Relaxed structures: Lu4Zr3O12

In Lu4Zr3O12, one Zr atom in 6 (site 2 of 2) was replaced by Sc, V or Hf. All runs used one cell of 38 atoms, in which the atoms and the lattice relaxed.

Lu4Zr3O12 (P-1), relaxed in r2SCAN:
{"group": "P-1", "cell": {"a": 6.267, "b": 6.287, "c": 6.433, "alpha": 99.78, "beta": 98.95, "gamma": 99.43}, "sites": [["Lu", "2i", 0.307, 0.1355, 0.6107], ["Lu", "2i", 0.3892, 0.6985, 0.865], ["O", "2i", 0.0334, 0.6768, 0.8921], ["O", "2i", 0.0814, 0.9206, 0.3111], ["O", "2i", 0.1736, 0.4278, 0.5739], ["O", "2i", 0.3162, 0.0706, 0.9403], ["O", "2i", 0.4153, 0.5804, 0.1782], ["O", "2i", 0.4161, 0.8132, 0.5683], ["Zr", "1a", 0, 0, 0], ["Zr", "2i", 0.1499, 0.6048, 0.3258]]}

Lu4Zr3O12 (P-1), relaxed in PBEsol:
{"group": "P-1", "cell": {"a": 6.238, "b": 6.262, "c": 6.398, "alpha": 99.72, "beta": 98.95, "gamma": 99.47}, "sites": [["Lu", "2i", 0.3072, 0.136, 0.6116], ["Lu", "2i", 0.3879, 0.6982, 0.865], ["O", "2i", 0.0333, 0.6764, 0.8939], ["O", "2i", 0.0805, 0.9214, 0.3118], ["O", "2i", 0.1735, 0.4287, 0.5742], ["O", "2i", 0.3169, 0.0699, 0.9404], ["O", "2i", 0.4157, 0.8134, 0.5675], ["O", "2i", 0.416, 0.5799, 0.1784], ["Zr", "1a", 0, 0, 0], ["Zr", "2i", 0.1495, 0.6061, 0.3255]]}

Sc substituting for Zr (site 2 of 2) in Lu4Zr3O12 (P-1), 1 in 6, spin-polarized, relaxed in r2SCAN:
38
Lattice="5.2277 6.1807 0.0104 2.0336 -4.9389 -6.1992 -5.2768 1.2586 -6.2146" pbc="T T T"
O -1.412 -0.309 -11.291
O 2.267 1.63 -10.463
Lu -0.186 1.159 -9.989
O 0.917 -0.698 -9.766
O -0.198 -3.091 -9.72
O -2.021 0.653 -8.877
O -3.159 -1.743 -8.81
Lu 3.145 2.578 -8.6
Zr 1.015 -2.101 -8.187
Zr -0.01 4.108 -8.186
O 0.727 2.134 -8.143
O -0.834 -2.112 -7.31
Lu 3.885 -0.459 -7.018
Lu -2.397 -0.44 -7.05
O 1.653 -0.572 -6.946
O 0.605 5.577 -6.83
O -3.306 1.766 -6.593
O 2.965 1.77 -6.548
Zr 2.03 -4.904 -6.184
Zr 0.998 1.238 -6.179
O -0.982 0.742 -5.842
O 5.295 0.739 -5.82
O 1.36 -3.032 -5.613
O 0.32 3.135 -5.571
Lu -1.913 2.957 -5.368
Lu 4.385 2.951 -5.348
O 2.819 4.616 -5.088
O 1.246 0.373 -4.278
Sc 1.998 -1.632 -4.185
Zr 0.968 4.591 -4.209
Lu -1.137 -0.086 -3.795
O 4.024 1.839 -3.509
O 5.132 4.211 -3.534
O 1.082 3.173 -2.66
O 2.186 5.571 -2.668
Lu 2.148 1.305 -2.442
O -0.265 0.865 -1.943
O 3.392 2.818 -1.101

Sc substituting for Zr (site 2 of 2) in Lu4Zr3O12 (P-1), 1 in 6, spin-polarized, relaxed in PBEsol:
38
Lattice="5.2018 6.158 0.0129 2.0242 -4.924 -6.166 -5.2518 1.2523 -6.179" pbc="T T T"
O -1.402 -0.316 -11.227
O 2.251 1.624 -10.399
Lu -0.19 1.148 -9.932
O -0.192 -3.084 -9.659
O 0.915 -0.703 -9.713
O -3.151 -1.744 -8.758
O -2.02 0.643 -8.832
Lu 3.131 2.565 -8.545
Zr 1.016 -2.108 -8.135
O 0.727 2.115 -8.098
Zr -0.007 4.079 -8.137
O -0.837 -2.104 -7.272
Lu 3.858 -0.462 -6.979
Lu -2.394 -0.444 -7.012
O 1.641 -0.568 -6.911
O 0.596 5.555 -6.783
O -3.285 1.753 -6.55
O 2.957 1.757 -6.508
Zr 2.021 -4.888 -6.148
Zr 0.993 1.233 -6.144
O -0.983 0.743 -5.808
O 5.264 0.74 -5.783
O 1.355 -3.009 -5.607
O 0.32 3.131 -5.556
Lu -1.897 2.948 -5.333
Lu 4.372 2.941 -5.314
O 2.811 4.594 -5.056
O 1.236 0.368 -4.252
Sc 1.989 -1.623 -4.152
Zr 0.957 4.58 -4.181
Lu -1.129 -0.089 -3.779
O 4.01 1.833 -3.482
O 5.114 4.191 -3.514
O 2.175 5.55 -2.657
O 1.073 3.163 -2.644
Lu 2.14 1.296 -2.422
O -0.254 0.854 -1.936
O 3.367 2.808 -1.093

V substituting for Zr (site 2 of 2) in Lu4Zr3O12 (P-1), 1 in 6, spin-polarized, relaxed in r2SCAN:
38
Lattice="5.1706 6.1686 0.0016 2.0162 -4.9246 -6.1999 -5.2306 1.2743 -6.2301" pbc="T T T"
O 2.226 1.671 -10.471
Lu -0.203 1.225 -9.986
O 0.853 -0.66 -9.9
O -0.217 -3.07 -9.762
O -3.11 -1.688 -8.885
O -2.067 0.638 -8.917
Lu 3.11 2.58 -8.611
Zr 0.976 -2.054 -8.317
O 0.711 2.166 -8.151
Zr -0.037 4.134 -8.195
O -0.813 -2.103 -7.32
O 1.589 -0.51 -7.111
Lu 3.806 -0.435 -7.071
Lu -2.359 -0.423 -7.045
O 0.615 5.545 -6.768
O -3.277 1.762 -6.638
O 2.956 1.777 -6.544
Zr 1.016 1.221 -6.186
Zr 2.009 -4.86 -6.15
O 5.229 0.705 -5.819
O -0.973 0.766 -5.821
O 0.333 3.106 -5.595
O 1.422 -3.023 -5.433
Lu -1.875 2.906 -5.416
Lu 4.38 2.988 -5.332
O 2.828 4.617 -5.089
O 3.584 -1.596 -5.04
O 1.321 0.22 -4.325
Zr 0.944 4.617 -4.278
V 2.099 -1.638 -4.045
Lu -1.129 -0.098 -3.781
O 3.981 1.885 -3.498
O 5.187 4.256 -3.489
O 1.036 3.164 -2.757
O 2.145 5.563 -2.692
Lu 2.103 1.304 -2.456
O -0.28 0.895 -1.928
O 3.321 2.836 -1.074

V substituting for Zr (site 2 of 2) in Lu4Zr3O12 (P-1), 1 in 6, spin-polarized, relaxed in PBEsol:
38
Lattice="5.1448 6.1416 0.0047 2.0114 -4.9107 -6.1683 -5.2068 1.2675 -6.1921" pbc="T T T"
O 2.205 1.663 -10.404
O 0.854 -0.668 -9.859
Lu -0.204 1.21 -9.94
O -0.218 -3.066 -9.709
O -2.057 0.631 -8.867
O -3.097 -1.683 -8.812
Lu 3.095 2.563 -8.551
Zr 0.978 -2.056 -8.283
O 0.715 2.138 -8.106
Zr -0.028 4.094 -8.126
O -0.803 -2.1 -7.276
O 1.576 -0.514 -7.075
Lu -2.349 -0.427 -7
Lu 3.781 -0.444 -7.037
O 0.615 5.512 -6.69
O -3.256 1.746 -6.607
O 2.948 1.762 -6.498
Zr 2.003 -4.842 -6.117
Zr 1.013 1.21 -6.148
O 5.202 0.702 -5.796
O -0.972 0.762 -5.776
O 0.323 3.1 -5.598
O 1.436 -3.017 -5.388
Lu -1.868 2.893 -5.388
Lu 4.375 2.973 -5.296
O 2.824 4.584 -5.053
O 3.574 -1.592 -5.016
O 1.315 0.212 -4.296
Zr 0.93 4.611 -4.271
V 2.083 -1.627 -4.012
Lu -1.128 -0.104 -3.758
O 3.974 1.873 -3.468
O 5.176 4.231 -3.46
O 1.028 3.152 -2.756
O 2.123 5.541 -2.684
Lu 2.095 1.302 -2.442
O -0.275 0.891 -1.92
O 3.297 2.828 -1.072

Hf substituting for Zr (site 2 of 2) in Lu4Zr3O12 (P-1), 1 in 6, relaxed in PBEsol:
38
Lattice="5.2036 6.1712 -0.0066 2.0246 -4.9148 -6.1913 -5.2345 1.2585 -6.2052" pbc="T T T"
O -1.408 -0.299 -11.293
O 2.266 1.641 -10.469
Lu -0.171 1.19 -9.996
O 0.925 -0.665 -9.774
O -0.197 -3.049 -9.719
O -2.022 0.644 -8.88
O -3.136 -1.736 -8.834
Lu 3.159 2.58 -8.606
Zr 1.009 -2.07 -8.229
Zr -0.017 4.096 -8.217
O 0.725 2.134 -8.136
O -0.819 -2.102 -7.302
Lu -2.37 -0.435 -7.031
Lu 3.853 -0.436 -7.033
O 1.634 -0.591 -6.898
O 0.617 5.567 -6.863
O -3.271 1.764 -6.58
O 2.96 1.765 -6.566
Zr 2.026 -4.908 -6.188
Zr 0.998 1.255 -6.2
O -0.966 0.753 -5.825
O 5.267 0.754 -5.828
O 0.349 3.126 -5.556
O 1.39 -3.04 -5.521
Lu -1.87 2.953 -5.371
Lu 4.372 2.952 -5.362
O 2.82 4.612 -5.097
O 1.277 0.359 -4.277
Zr 0.98 4.589 -4.191
Hf 2.012 -1.596 -4.15
Lu -1.162 -0.071 -3.79
O 5.146 4.249 -3.555
O 4.014 1.868 -3.518
O 1.065 3.177 -2.656
O 2.187 5.56 -2.687
Lu 2.158 1.324 -2.413
O -0.27 0.88 -1.933
O 3.38 2.817 -1.108
